Relaxed structures: W11Mo5

One point defect at a time was put into W11Mo5: Mo vacancy (site 3 of 4); W vacancy (site 1 of 8); W vacancy (site 3 of 8). The perfect cell has 32 atoms. Its lattice was held, and the atoms relaxed.

W11Mo5 (Pm), relaxed in r2SCAN:
{"group": "Pm", "cell": {"a": 6.326, "b": 6.327, "c": 6.328, "beta": 90.01}, "sites": [["Mo", "1a", 0.4995, 0, 0.9999], ["Mo", "1b", 0.0001, 0.5, 0.4994], ["Mo", "1b", 0.4996, 0.5, 0.4995], ["Mo", "2c", 0.2499, 0.2501, 0.2498], ["W", "1a", 0, 0, 0.4994], ["W", "1a", 0.0002, 0, 0.0001], ["W", "1a", 0.4994, 0, 0.4993], ["W", "1b", 0, 0.5, 0], ["W", "1b", 0.4994, 0.5, 0.0001], ["W", "2c", 0.2499, 0.2502, 0.7495], ["W", "2c", 0.7495, 0.2502, 0.7495], ["W", "2c", 0.7496, 0.2502, 0.2499]]}

W11Mo5 (Pm), relaxed in PBEsol:
{"group": "Pm", "cell": {"a": 6.293, "b": 6.293, "c": 6.293, "beta": 90.01}, "sites": [["Mo", "1a", 0, 0, 0.5005], ["Mo", "1b", 0.5005, 0.5, 0.5005], ["Mo", "1b", 0.5007, 0.5, 0.9999], ["Mo", "2c", 0.7502, 0.2502, 0.7501], ["W", "1a", 0.5007, 0, 0.9999], ["W", "1a", 0.5008, 0, 0.5007], ["W", "1a", 0.9998, 0, 0.9997], ["W", "1b", 0.9998, 0.5, 0.5007], ["W", "1b", 0.9999, 0.5, 0.9999], ["W", "2c", 0.2505, 0.2502, 0.7501], ["W", "2c", 0.2505, 0.2502, 0.2505], ["W", "2c", 0.7501, 0.2502, 0.2505]]}

W11Mo5 (Pm), relaxed in r2SCAN+D3(BJ)-ATM:
{"group": "Pm", "cell": {"a": 6.314, "b": 6.314, "c": 6.315, "beta": 90.01}, "sites": [["Mo", "1a", 0.4995, 0, 0], ["Mo", "1b", 0.0001, 0.5, 0.4994], ["Mo", "1b", 0.4995, 0.5, 0.4995], ["Mo", "2c", 0.2499, 0.2501, 0.2498], ["W", "1a", 0.0001, 0, 0.4994], ["W", "1a", 0.0002, 0, 0.0001], ["W", "1a", 0.4994, 0, 0.4993], ["W", "1b", 0.0001, 0.5, 0], ["W", "1b", 0.4994, 0.5, 0.0001], ["W", "2c", 0.2499, 0.2502, 0.7495], ["W", "2c", 0.7495, 0.2502, 0.7495], ["W", "2c", 0.7496, 0.2502, 0.2499]]}

A neutral Mo vacancy (site 3 of 4) in W11Mo5 (Pm), 32-atom cell, relaxed in r2SCAN:
31
Lattice="-6.3259 6.3266 -0.0003 -6.3259 -6.3266 -0.0003 -6.3267 0 6.3275" pbc="T T T"
W -6.326 -3.163 0
Mo -9.486 0.001 -0.001
Mo -3.16 -0.001 -0.001
W -9.487 3.163 0.028
W -7.909 -4.741 1.587
W -11.063 -1.586 1.589
W -7.909 -1.585 1.587
W -4.729 -1.594 1.598
W -11.055 1.594 1.598
W -7.916 1.594 1.595
W -4.737 1.586 1.59
W -7.916 4.732 1.595
Mo -9.488 -3.163 3.166
W -12.653 0.001 3.167
W -9.486 0.029 3.167
W -6.327 -0.001 3.167
Mo -12.623 3.163 3.165
Mo -6.355 3.163 3.168
W -9.486 6.298 3.167
W -11.066 -4.741 4.745
Mo -14.243 -1.592 4.736
W -11.066 -1.585 4.745
Mo -7.911 -1.586 4.742
Mo -14.237 1.586 4.742
W -11.058 1.594 4.737
Mo -7.918 1.592 4.736
W -11.058 4.732 4.737
W -12.655 0 6.325
W -6.329 0 6.325
W -12.654 3.163 6.326
W -9.485 3.163 6.299

A neutral Mo vacancy (site 3 of 4) in W11Mo5 (Pm), 32-atom cell, relaxed in PBEsol:
31
Lattice="-6.2931 6.2928 -0.0001 -6.2931 -6.2928 -0.0001 -6.2942 0 6.2929" pbc="T T T"
W -6.294 -3.146 0
Mo -9.437 0.001 -0.001
Mo -3.143 -0.001 -0.001
W -9.437 3.146 0.026
W -7.87 -4.714 1.58
W -11.004 -1.58 1.582
W -7.87 -1.578 1.58
W -4.705 -1.586 1.589
W -10.998 1.586 1.589
W -7.876 1.586 1.587
W -4.711 1.58 1.582
W -7.876 4.707 1.587
Mo -9.438 -3.146 3.149
Mo -12.56 3.146 3.148
W -12.588 0.001 3.151
W -9.436 0.027 3.15
W -6.295 -0.001 3.151
Mo -6.321 3.146 3.151
W -9.436 6.266 3.15
W -11.007 -4.714 4.717
Mo -14.17 -1.583 4.71
W -11.007 -1.579 4.717
Mo -7.872 -1.58 4.715
Mo -14.165 1.58 4.715
W -11.001 1.586 4.71
Mo -7.876 1.583 4.71
W -11.001 4.707 4.71
W -12.59 0.001 6.29
W -6.297 -0.001 6.291
W -12.59 3.146 6.291
W -9.435 3.146 6.265

A neutral Mo vacancy (site 3 of 4) in W11Mo5 (Pm), 32-atom cell, relaxed in r2SCAN+D3(BJ)-ATM:
31
Lattice="-6.3138 6.3143 -0.0001 -6.3138 -6.3143 -0.0001 -6.3148 0 6.315" pbc="T T T"
W -6.314 -3.157 0
Mo -9.468 0.001 -0.001
Mo -3.154 -0.001 -0.001
W -9.469 3.157 0.028
W -7.894 -4.732 1.584
W -11.042 -1.583 1.586
W -7.894 -1.582 1.584
W -4.72 -1.592 1.595
W -11.033 1.592 1.595
W -7.902 1.592 1.593
W -4.728 1.583 1.586
W -7.902 4.722 1.593
Mo -9.47 -3.157 3.16
W -12.629 0.001 3.161
W -9.468 0.029 3.161
W -6.315 -0.001 3.161
Mo -12.599 3.157 3.159
Mo -6.343 3.157 3.162
W -9.468 6.286 3.161
W -11.044 -4.732 4.735
Mo -14.217 -1.589 4.726
W -11.044 -1.582 4.735
Mo -7.896 -1.583 4.733
Mo -14.21 1.583 4.733
W -11.037 1.592 4.727
Mo -7.903 1.589 4.726
W -11.037 4.722 4.727
W -12.631 0 6.313
W -6.317 0 6.313
W -12.63 3.157 6.314
W -9.466 3.157 6.286

A neutral W vacancy (site 1 of 8) in W11Mo5 (Pm), 32-atom cell, relaxed in r2SCAN:
31
Lattice="-6.3259 6.3266 -0.0003 -6.3259 -6.3266 -0.0003 -6.3267 0 6.3275" pbc="T T T"
W -9.484 -3.164 0
W -6.326 -3.137 0
W -12.651 0 0
Mo -3.187 0 0.002
W -6.326 3.137 0
W -9.484 3.164 0
W -7.906 -4.746 1.583
W -11.072 -1.58 1.581
W -7.894 -1.568 1.571
W -4.758 -1.568 1.569
W -11.072 1.58 1.581
W -7.894 1.568 1.571
W -4.758 1.568 1.569
W -7.906 4.746 1.583
W -6.325 0 3.141
Mo -12.651 -3.164 3.168
Mo -9.484 -3.163 3.169
W -15.812 0 3.167
W -12.654 0 3.194
W -9.484 0 3.169
Mo -12.651 3.164 3.168
Mo -9.484 3.163 3.169
W -11.07 -4.746 4.747
Mo -7.904 -1.58 4.75
Mo -7.904 1.58 4.75
W -11.07 4.746 4.747
Mo -14.22 -1.57 4.76
W -11.081 -1.568 4.759
Mo -14.22 1.57 4.76
W -11.081 1.568 4.759
Mo -15.785 0 6.326

A neutral W vacancy (site 1 of 8) in W11Mo5 (Pm), 32-atom cell, relaxed in PBEsol:
31
Lattice="-6.2931 6.2928 -0.0001 -6.2931 -6.2928 -0.0001 -6.2942 0 6.2929" pbc="T T T"
W -9.435 -3.147 -0.001
W -6.294 -3.121 0
Mo -3.169 0 0.002
W 0 0 0
W -9.435 3.147 -0.001
W -6.294 3.121 0
W -7.864 -4.721 1.574
W -11.015 -1.57 1.571
W -7.853 -1.559 1.563
W -4.733 -1.559 1.56
W -11.015 1.57 1.571
W -7.853 1.559 1.563
W -4.733 1.559 1.56
W -7.864 4.721 1.574
W -6.293 0 3.126
Mo -12.587 -3.147 3.151
Mo -9.435 -3.146 3.152
W -15.73 0 3.15
W -12.589 0 3.177
W -9.435 0 3.152
Mo -12.587 3.147 3.151
Mo -9.435 3.146 3.152
W -11.014 -4.721 4.722
Mo -14.147 -1.562 4.734
W -11.024 -1.56 4.734
Mo -7.862 -1.57 4.725
Mo -14.147 1.562 4.734
W -11.024 1.56 4.734
Mo -7.862 1.57 4.725
W -11.014 4.721 4.722
Mo -15.704 0 6.292

A neutral W vacancy (site 1 of 8) in W11Mo5 (Pm), 32-atom cell, relaxed in r2SCAN+D3(BJ)-ATM:
31
Lattice="-6.3138 6.3143 -0.0001 -6.3138 -6.3143 -0.0001 -6.3148 0 6.315" pbc="T T T"
W -9.466 -3.158 0
W -6.314 -3.131 0
W -12.627 0 0
Mo -3.181 0 0.002
W -6.314 3.131 0
W -9.466 3.158 0
W -7.891 -4.736 1.58
W -11.051 -1.577 1.578
W -7.878 -1.564 1.567
W -4.749 -1.564 1.565
W -11.051 1.577 1.578
W -7.878 1.564 1.567
W -4.749 1.564 1.565
W -7.891 4.736 1.58
W -6.313 0 3.135
Mo -12.628 -3.158 3.162
Mo -9.466 -3.157 3.163
W -15.781 0 3.161
W -12.63 0 3.188
W -9.466 0 3.163
Mo -12.628 3.158 3.162
Mo -9.466 3.157 3.163
W -11.049 -4.736 4.738
Mo -7.889 -1.577 4.74
Mo -7.889 1.577 4.74
W -11.049 4.736 4.738
Mo -14.192 -1.566 4.751
W -11.061 -1.564 4.751
Mo -14.192 1.566 4.751
W -11.061 1.564 4.751
Mo -15.755 0 6.314

A neutral W vacancy (site 3 of 8) in W11Mo5 (Pm), 32-atom cell, relaxed in r2SCAN:
31
Lattice="-6.3259 6.3266 -0.0003 -6.3259 -6.3266 -0.0003 -6.3267 0 6.3275" pbc="T T T"
Mo -9.488 0 0.027
W 0 0 0
W -7.907 -4.746 1.586
W -11.053 -1.569 1.599
W -7.918 -1.569 1.596
W -4.738 -1.58 1.589
W -11.053 1.569 1.599
W -7.918 1.569 1.596
W -4.738 1.58 1.589
W -7.907 4.746 1.586
Mo -12.653 -3.163 3.166
Mo -9.487 -3.137 3.166
W -15.812 0 3.166
W -12.627 0 3.165
W -6.353 0 3.168
Mo -9.487 3.137 3.166
Mo -12.653 3.163 3.166
W -11.067 -4.746 4.745
Mo -14.236 -1.579 4.743
W -11.056 -1.569 4.735
Mo -7.919 -1.571 4.735
Mo -14.236 1.579 4.743
W -11.056 1.569 4.735
Mo -7.919 1.571 4.735
W -11.067 4.746 4.745
W -15.812 -3.163 6.326
W -12.655 -3.163 6.326
W -12.655 0 6.325
Mo -9.486 0 6.3
W -15.812 3.163 6.326
W -12.655 3.163 6.326

A neutral W vacancy (site 3 of 8) in W11Mo5 (Pm), 32-atom cell, relaxed in PBEsol:
31
Lattice="-6.2931 6.2928 -0.0001 -6.2931 -6.2928 -0.0001 -6.2942 0 6.2929" pbc="T T T"
Mo -9.439 0 0.026
W -0.001 0 -0.001
W -7.868 -4.721 1.579
W -10.995 -1.561 1.591
W -7.879 -1.561 1.589
W -4.712 -1.571 1.581
W -10.995 1.561 1.591
W -7.879 1.561 1.589
W -4.712 1.571 1.581
W -7.868 4.721 1.579
Mo -9.438 -3.121 3.15
W -15.73 0 3.15
W -12.563 0 3.149
Mo -9.438 3.121 3.15
Mo -12.588 -3.146 3.15
W -6.321 0 3.152
Mo -12.588 3.146 3.15
W -11.008 -4.721 4.718
Mo -14.164 -1.57 4.716
W -10.998 -1.561 4.708
Mo -7.879 -1.562 4.708
Mo -14.164 1.57 4.716
W -10.998 1.561 4.708
Mo -7.879 1.562 4.708
W -11.008 4.721 4.718
W -15.73 -3.146 6.292
W -12.59 -3.146 6.291
W -12.589 0 6.291
Mo -9.436 0 6.266
W -15.73 3.146 6.292
W -12.59 3.146 6.291

A neutral W vacancy (site 3 of 8) in W11Mo5 (Pm), 32-atom cell, relaxed in r2SCAN+D3(BJ)-ATM:
31
Lattice="-6.3138 6.3143 -0.0001 -6.3138 -6.3143 -0.0001 -6.3148 0 6.315" pbc="T T T"
Mo -9.47 0 0.028
W 0 0 -0.001
W -7.892 -4.736 1.583
W -11.031 -1.566 1.597
W -7.904 -1.566 1.594
W -4.729 -1.577 1.586
W -11.031 1.566 1.597
W -7.904 1.566 1.594
W -4.729 1.577 1.586
W -7.892 4.736 1.583
Mo -12.629 -3.156 3.161
Mo -9.469 -3.131 3.16
W -15.782 0 3.16
W -12.603 0 3.159
W -6.341 0 3.162
Mo -9.469 3.131 3.16
Mo -12.629 3.156 3.161
W -11.046 -4.736 4.736
Mo -14.209 -1.577 4.734
W -11.034 -1.565 4.725
Mo -7.905 -1.567 4.724
Mo -14.209 1.577 4.734
W -11.034 1.565 4.725
Mo -7.905 1.567 4.724
W -11.046 4.736 4.736
W -15.782 -3.156 6.314
W -12.631 -3.157 6.313
W -12.631 0 6.313
Mo -9.468 0 6.287
W -15.782 3.156 6.314
W -12.631 3.157 6.313
